Relaxed structures: Pb2SnSeTe2

Films of Pb2SnSeTe2 with (11-20) faces were cut to different thicknesses. Each has the bulk's composition, and bare surfaces. The in-plane lattice was held at the bulk's, and all atoms relaxed.

Pb2SnSeTe2 (P3m1), relaxed in HSE06:
{"group": "P3m1", "cell": {"a": 4.487, "c": 11.006}, "sites": [["Pb", "1a", 0, 0, 0.1666], ["Pb", "1c", "2/3", "1/3", 0.8141], ["Se", "1a", 0, 0, 0.6633], ["Sn", "1b", "1/3", "2/3", 0.5116], ["Te", "1b", "1/3", "2/3", 0.9957], ["Te", "1c", "2/3", "1/3", 0.3487]]}

Pb2SnSeTe2 (P3m1), relaxed in PBEsol:
{"group": "P3m1", "cell": {"a": 4.438, "c": 10.866}, "sites": [["Pb", "1a", 0, 0, 0.1699], ["Pb", "1c", "2/3", "1/3", 0.8158], ["Se", "1a", 0, 0, 0.6594], ["Sn", "1b", "1/3", "2/3", 0.5154], ["Te", "1b", "1/3", "2/3", 0.9923], ["Te", "1c", "2/3", "1/3", 0.3472]]}

Pb2SnSeTe2 (P3m1), relaxed in r2SCAN:
{"group": "P3m1", "cell": {"a": 4.497, "c": 11.018}, "sites": [["Pb", "1a", 0, 0, 0.1688], ["Pb", "1c", "2/3", "1/3", 0.8153], ["Se", "1a", 0, 0, 0.6609], ["Sn", "1b", "1/3", "2/3", 0.5139], ["Te", "1b", "1/3", "2/3", 0.9934], ["Te", "1c", "2/3", "1/3", 0.3477]]}

The (11-20) surface of Pb2SnSeTe2 (P3m1), 4.4 Å film, relaxed in HSE06:
12
Lattice="11.0881 0 0 0 7.7666 0 0 0 15.2191" pbc="T T F"
Te 7.283 1.22 6.504
Te 0.122 3.827 6.528
Pb 1.903 1.255 6.597
Sn 5.433 4.08 6.658
Pb 9.167 6.486 6.788
Se 3.812 6.433 6.961
Se 3.812 2.549 8.259
Pb 9.167 2.602 8.431
Sn 5.433 0.196 8.561
Pb 1.903 5.138 8.622
Te 7.283 5.104 8.715
Te 0.122 7.71 8.691

The (11-20) surface of Pb2SnSeTe2 (P3m1), 4.4 Å film, relaxed in PBEsol:
12
Lattice="10.8657 0 0 0 7.687 0 0 0 15.2191" pbc="T T F"
Te 7.084 1.237 6.432
Te 0.089 3.859 6.388
Pb 1.903 1.214 6.72
Sn 5.354 3.92 6.707
Se 3.708 6.423 6.808
Pb 9.027 6.408 6.891
Pb 9.027 2.564 8.328
Se 3.708 2.58 8.411
Sn 5.354 0.076 8.512
Pb 1.903 5.058 8.5
Te 0.089 0.015 8.831
Te 7.084 5.081 8.788

The (11-20) surface of Pb2SnSeTe2 (P3m1), 4.4 Å film, relaxed in r2SCAN:
12
Lattice="11.1039 0 0 0 7.7861 0 0 0 15.2191" pbc="T T F"
Te 7.295 1.22 6.515
Te 0.131 3.83 6.54
Pb 1.9 1.249 6.566
Sn 5.437 4.113 6.634
Pb 9.18 6.501 6.771
Se 3.817 6.446 6.999
Se 3.817 2.553 8.22
Pb 9.18 2.608 8.448
Sn 5.437 0.22 8.585
Pb 1.9 5.142 8.653
Te 7.295 5.113 8.704
Te 0.131 7.723 8.679

The (11-20) surface of Pb2SnSeTe2 (P3m1), 6.7 Å film, relaxed in HSE06:
18
Lattice="11.0881 0 0 0 7.7666 0 0 0 17.4381" pbc="T T F"
Te 0.16 3.714 6.423
Te 7.396 1.168 6.513
Pb 1.901 1.491 6.649
Pb 9.072 6.659 6.556
Sn 5.198 4.151 6.679
Se 3.88 6.303 6.727
Pb 9.267 2.535 8.719
Se 3.798 2.555 8.719
Pb 1.904 5.087 8.719
Te 7.337 5.121 8.719
Te 0.08 7.683 8.719
Sn 5.56 7.713 8.719
Se 3.88 6.303 10.711
Pb 1.901 1.491 10.789
Sn 5.198 4.151 10.759
Te 7.396 1.168 10.925
Pb 9.072 6.659 10.882
Te 0.16 3.714 11.015

The (11-20) surface of Pb2SnSeTe2 (P3m1), 6.7 Å film, relaxed in PBEsol:
18
Lattice="10.8657 0 0 0 7.687 0 0 0 17.4381" pbc="T T F"
Te 0.122 3.688 6.44
Te 7.211 1.169 6.53
Pb 8.927 6.578 6.564
Pb 1.897 1.461 6.652
Sn 5.118 4.08 6.69
Se 3.777 6.255 6.743
Se 3.741 2.517 8.719
Pb 9.066 2.516 8.719
Pb 1.861 5.032 8.719
Te 7.203 5.086 8.719
Te 0.094 7.617 8.719
Sn 5.423 7.639 8.719
Sn 5.118 4.08 10.748
Se 3.777 6.255 10.695
Pb 1.897 1.461 10.786
Te 7.211 1.169 10.908
Pb 8.927 6.578 10.874
Te 0.122 3.688 10.998

The (11-20) surface of Pb2SnSeTe2 (P3m1), 6.7 Å film, relaxed in r2SCAN:
18
Lattice="11.1039 0 0 0 7.7861 0 0 0 17.4381" pbc="T T F"
Te 0.162 3.718 6.417
Te 7.403 1.162 6.508
Pb 1.921 1.493 6.645
Pb 9.091 6.667 6.552
Sn 5.199 4.168 6.665
Se 3.877 6.325 6.732
Pb 9.273 2.548 8.719
Se 3.817 2.566 8.719
Pb 1.897 5.106 8.719
Te 7.338 5.131 8.719
Te 0.085 7.705 8.719
Sn 5.564 7.741 8.719
Se 3.877 6.325 10.706
Pb 1.921 1.493 10.794
Sn 5.199 4.168 10.773
Te 7.403 1.162 10.93
Pb 9.091 6.667 10.886
Te 0.162 3.718 11.021

The (11-20) surface of Pb2SnSeTe2 (P3m1), 8.9 Å film, relaxed in HSE06:
24
Lattice="11.0881 0 0 0 7.7666 0 0 0 19.6572" pbc="T T F"
Te 0.154 3.827 6.342
Te 7.279 1.215 6.36
Pb 1.936 1.344 6.566
Pb 9.135 6.535 6.563
Sn 5.332 4.078 6.655
Se 3.823 6.402 6.693
Pb 9.197 2.598 8.319
Sn 5.454 0.086 8.388
Se 3.796 2.544 8.384
Pb 1.918 5.12 8.468
Te 7.351 5.16 8.591
Te 0.065 7.69 8.553
Te 7.351 1.276 11.066
Te 0.065 3.807 11.104
Pb 1.918 1.237 11.189
Sn 5.454 3.97 11.269
Se 3.796 6.427 11.273
Pb 9.197 6.481 11.338
Sn 5.332 0.195 13.002
Se 3.823 2.519 12.965
Pb 9.135 2.652 13.094
Pb 1.936 5.227 13.091
Te 7.279 5.099 13.297
Te 0.154 7.71 13.315

The (11-20) surface of Pb2SnSeTe2 (P3m1), 8.9 Å film, relaxed in PBEsol:
24
Lattice="10.8657 0 0 0 7.687 0 0 0 19.6572" pbc="T T F"
Te 0.149 3.819 6.315
Te 7.085 1.228 6.374
Pb 1.951 1.307 6.739
Se 3.734 6.364 6.651
Pb 8.978 6.442 6.667
Sn 5.242 3.944 6.808
Pb 9.031 2.578 8.305
Sn 5.331 0.031 8.436
Pb 1.906 5.084 8.464
Se 3.704 2.547 8.641
Te 7.187 5.137 8.728
Te 0.03 7.64 8.694
Te 7.187 1.293 10.929
Te 0.03 3.797 10.963
Se 3.704 6.391 11.017
Pb 1.906 1.24 11.193
Sn 5.331 3.875 11.221
Pb 9.031 6.421 11.352
Sn 5.242 0.101 12.849
Pb 1.951 5.151 12.919
Se 3.734 2.521 13.007
Pb 8.978 2.599 12.991
Te 7.085 5.071 13.283
Te 0.149 7.663 13.342

The (11-20) surface of Pb2SnSeTe2 (P3m1), 8.9 Å film, relaxed in r2SCAN:
24
Lattice="11.1039 0 0 0 7.7861 0 0 0 19.6572" pbc="T T F"
Te 0.163 3.838 6.345
Te 7.286 1.216 6.354
Pb 1.943 1.347 6.557
Sn 5.333 4.088 6.647
Pb 9.148 6.551 6.551
Se 3.827 6.418 6.704
Pb 9.209 2.606 8.318
Sn 5.46 0.091 8.393
Se 3.802 2.546 8.387
Pb 1.925 5.136 8.487
Te 0.065 7.708 8.55
Te 7.359 5.172 8.585
Te 7.359 1.279 11.072
Te 0.065 3.815 11.107
Pb 1.925 1.243 11.17
Sn 5.46 3.984 11.264
Se 3.802 6.439 11.27
Pb 9.209 6.499 11.339
Sn 5.333 0.195 13.01
Se 3.827 2.525 12.953
Pb 9.148 2.658 13.106
Pb 1.943 5.24 13.1
Te 7.286 5.109 13.303
Te 0.163 7.731 13.313

The (11-20) surface of Pb2SnSeTe2 (P3m1), 11.1 Å film, relaxed in HSE06:
30
Lattice="11.0881 0 0 0 7.7666 0 0 0 21.8763" pbc="T T F"
Te 7.307 1.154 6.44
Te 0.169 3.791 6.373
Pb 1.944 1.478 6.592
Pb 9.085 6.595 6.574
Sn 5.224 4.12 6.697
Se 3.863 6.36 6.724
Pb 9.229 2.55 8.486
Sn 5.496 0.004 8.568
Se 3.788 2.554 8.6
Pb 1.931 5.117 8.616
Te 0.112 7.715 8.588
Te 7.316 5.12 8.656
Te 7.444 1.242 10.938
Pb 1.905 1.424 10.938
Te 0.08 3.72 10.938
Sn 5.278 4.097 10.938
Se 3.841 6.263 10.938
Pb 9.123 6.634 10.938
Te 7.316 5.12 13.22
Sn 5.496 0.004 13.308
Se 3.788 2.554 13.276
Pb 1.931 5.117 13.261
Te 0.112 7.715 13.289
Pb 9.229 2.55 13.39
Sn 5.224 4.12 15.18
Se 3.863 6.36 15.153
Pb 1.944 1.478 15.284
Pb 9.085 6.595 15.302
Te 7.307 1.154 15.437
Te 0.169 3.791 15.503

The (11-20) surface of Pb2SnSeTe2 (P3m1), 11.1 Å film, relaxed in PBEsol:
30
Lattice="10.8657 0 0 0 7.687 0 0 0 21.8763" pbc="T T F"
Te 0.158 3.765 6.424
Te 7.122 1.159 6.482
Pb 1.965 1.447 6.646
Pb 8.923 6.516 6.602
Sn 5.127 4.037 6.741
Se 3.756 6.302 6.756
Pb 9.037 2.526 8.513
Te 0.116 7.645 8.618
Sn 5.366 7.679 8.64
Se 3.728 2.527 8.696
Pb 1.898 5.065 8.668
Te 7.169 5.081 8.7
Te 7.24 1.254 10.938
Pb 1.891 1.388 10.938
Te 0.03 3.7 10.938
Sn 5.2 4.025 10.938
Se 3.757 6.261 10.938
Pb 8.975 6.554 10.938
Se 3.728 2.527 13.18
Pb 1.898 5.065 13.208
Te 7.169 5.081 13.176
Sn 5.366 7.679 13.237
Te 0.116 7.645 13.258
Pb 9.037 2.526 13.363
Sn 5.127 4.037 15.135
Se 3.756 6.302 15.12
Pb 1.965 1.447 15.231
Pb 8.923 6.516 15.274
Te 7.122 1.159 15.394
Te 0.158 3.765 15.452

The (11-20) surface of Pb2SnSeTe2 (P3m1), 11.1 Å film, relaxed in r2SCAN:
30
Lattice="11.1039 0 0 0 7.7861 0 0 0 21.8763" pbc="T T F"
Te 7.316 1.149 6.43
Te 0.172 3.795 6.36
Pb 1.957 1.477 6.577
Pb 9.103 6.606 6.566
Sn 5.222 4.138 6.677
Se 3.863 6.379 6.728
Pb 9.239 2.561 8.48
Sn 5.502 0.017 8.565
Se 3.8 2.559 8.59
Pb 1.927 5.132 8.614
Te 0.118 7.735 8.586
Te 7.319 5.13 8.651
Te 7.451 1.242 10.938
Pb 1.926 1.427 10.938
Te 0.083 3.723 10.938
Sn 5.287 4.118 10.938
Se 3.837 6.279 10.938
Pb 9.138 6.644 10.938
Te 7.319 5.13 13.225
Sn 5.502 0.017 13.311
Se 3.8 2.559 13.286
Pb 1.927 5.132 13.262
Te 0.118 7.735 13.29
Pb 9.239 2.561 13.397
Se 3.863 6.379 15.148
Sn 5.222 4.138 15.199
Pb 1.957 1.477 15.299
Pb 9.103 6.606 15.31
Te 7.316 1.149 15.446
Te 0.172 3.795 15.516
